Cubic Zr4Cu4AlGa3 from first principles

Zr4Cu4AlGa3 was modelled from ZrAuGa (F-43m) by replacing 25% of the Ga by Al in an ordered pattern, then replacing Au by Cu.

Method
We optimised the atoms and lattice with plane-wave r2SCAN in our DFT code, keeping the symmetry. For comparison we relaxed it with PBEsol (our DFT code) and the machine-learned potential MACE-MPA-0.

Computing times, on virtual CPUs of a shared Intel Xeon server
Method | k-points | One run
r2SCAN (our DFT code) | 5×5×5 | 52 s on 1 CPU
PBEsol (our DFT code) | 5×5×5 | 41 s on 1 CPU
rMS-RPBEl (VASP) | 5×5×5 | not given
r2SCAN+SOC (our DFT code) | 5×5×5 | 92 s on 2 CPUs
HSE06 (VASP) | 3×3×3 | not given
MACE-MPA-0 | n/a | under 1 s on 1 CPU
One run is the wall time to compute the 12-atom cell from scratch, at fixed geometry with those k-points, plus any analysis of its bands, orbitals and charges, which differs between methods.

The density of states is a broadened average over interpolated bands, and can be 20% or more from the value at the Fermi level itself.

Structure
The crystal is cubic (P-43m). Its primitive cell in extended XYZ format, in Å:
12
Lattice="0 4.2213 -4.2213 0 4.2213 4.2213 5.9698 0 0" pbc="T T T"
Al 2.985 4.221 0
Ga 0 2.111 -2.111
Ga 0 2.111 2.111
Ga 2.985 0 0
Zr 0 0 0
Zr 2.985 2.111 2.111
Zr 2.985 2.111 -2.111
Zr 0 4.221 0
Cu 1.497 2.117 0
Cu 4.473 4.221 2.104
Cu 4.473 4.221 -2.104
Cu 1.497 6.325 0

Stability
At 0 K, PBEsol finds no imaginary vibration at the zone centre.

Properties
Property | r2SCAN | PBEsol | MACE-MPA-0
Formation energy (eV/atom) | −0.433 | −0.390 | −0.314
Volume per atom (Å³) | 17.73 | 17.36 | 18.20
Bulk modulus (GPa) | 121 | 123 | 95
Density of states within 0.4 eV of E_F (states/eV per atom) | 0.21 | 0.20 | n/a
Shear modulus (GPa) | 65 | 64 | 46
Debye temperature from elasticity (K) | 396 | 393 | 337

It has no band gap in r2SCAN.